Monoclinic TiNb2CN2 from first principles

This crystal was built from TiMo2CN2 (Cm; itself made from MoN by substitution) by replacing Mo by Nb.

We optimised the atoms and lattice with plane-wave PBEsol in our DFT code, keeping the symmetry. For comparison we relaxed it with the hybrid HSE06 (our DFT code).

Computing times, on virtual CPUs of a shared AMD EPYC server
Method | k-points | One run
PBEsol (our DFT code) | 13×13×6 | 66 s on 1 CPU
TM (VASP) | 13×13×6 | not given
r2SCAN (our DFT code) | 13×13×6 | 59 s on 1 CPU
HSE06 (our DFT code) | 11×11×5 | 60 s on 4 CPUs
HSEsol (our DFT code) | 11×11×5 | 62 s on 4 CPUs
PBEsol+DMFT (w2dynamics) | 12×12×6 | not given
One run is the wall time to compute the 6-atom cell from scratch, at fixed geometry with those k-points, plus any analysis of its bands, orbitals and charges, which differs between methods. DMFT's k-points and times are for primitive cells, which can have fewer atoms, and one run covers its bands and all the iterations of its loop.

The formation energy's elemental references include diamond-cubic C. The plasma energy is the unscreened one, from the bands' slopes on the Fermi surface, which was sampled on a fine grid of its own, and not on the k-mesh. It is not the plasmon's energy, which is shifted by transitions between bands. Among metals that have been measured, Drude fits to optical data mostly come within 10% of such values for simple and noble metals. They are up to about 40% lower for transition metals and their compounds, and lower still for strongly correlated ones. The mean over directions is a root mean square. The resistivity is only the part that phonons cause in a perfect, ordered crystal, by the Boltzmann equation with harmonic phonons and no thermal expansion. In tests, half of 74 compounds measured 1.1 to 2 times r2SCAN's value, or 1.2 to 2.1 times PBEsol's, in part from their defects. A quarter measured more, carbides often several times as much, and a few about a third less than was computed. The mean over directions is the inverse of the mean conductivity, and is near a polycrystal's value. HSE06 tends to make a metal's bands too wide and its moments too large, so a GGA is often nearer to measurement.

data_TiNb2CN2
_symmetry_space_group_name_H-M 'Cm'
_symmetry_Int_Tables_number 8
_cell_length_a 7.572
_cell_length_b 2.95
_cell_length_c 5.818
_cell_angle_alpha 90
_cell_angle_beta 103.76
_cell_angle_gamma 90
loop_
_atom_site_label
_atom_site_fract_x
_atom_site_fract_y
_atom_site_fract_z
C1 0.0532 0 0.3879
N1 0.7221 0 0.0526
N2 0.3912 0 0.7276
Ti1 0.0019 0 0.9973
Nb1 0.6677 0 0.6698
Nb2 0.3306 0 0.3314

Property | Method and value
Formation energy (eV/atom) | PBEsol gives −1.033, HSE06 gives −0.984
Volume per atom (Å³) | PBEsol gives 10.52, HSE06 gives 10.59
Resistivity from phonons at 300 K (mean over directions), in μΩ cm | PBEsol gives 38.3
Drude plasma energy (mean over directions), in eV | PBEsol gives 3.72

It has no band gap in PBEsol, and the states at the Fermi level are mainly Nb d and Ti d. It has none in HSE06 or HSEsol either. Dynamical mean-field theory (PBEsol+DMFT in w2dynamics; U = 3.1 eV and J = 0.48 eV on Nb d; U = 4.6 eV and J = 0.57 eV on Ti d; a static U of 6 eV on N p) describes the paramagnet at 600 K. Such results depend on U and J, and some true Mott insulators stay metals. The paramagnet is a Fermi liquid. It has a mass enhancement of 1.1 and no large unscreened d moment.

At 0 K, PBEsol finds no imaginary vibration in a supercell of 300 atoms.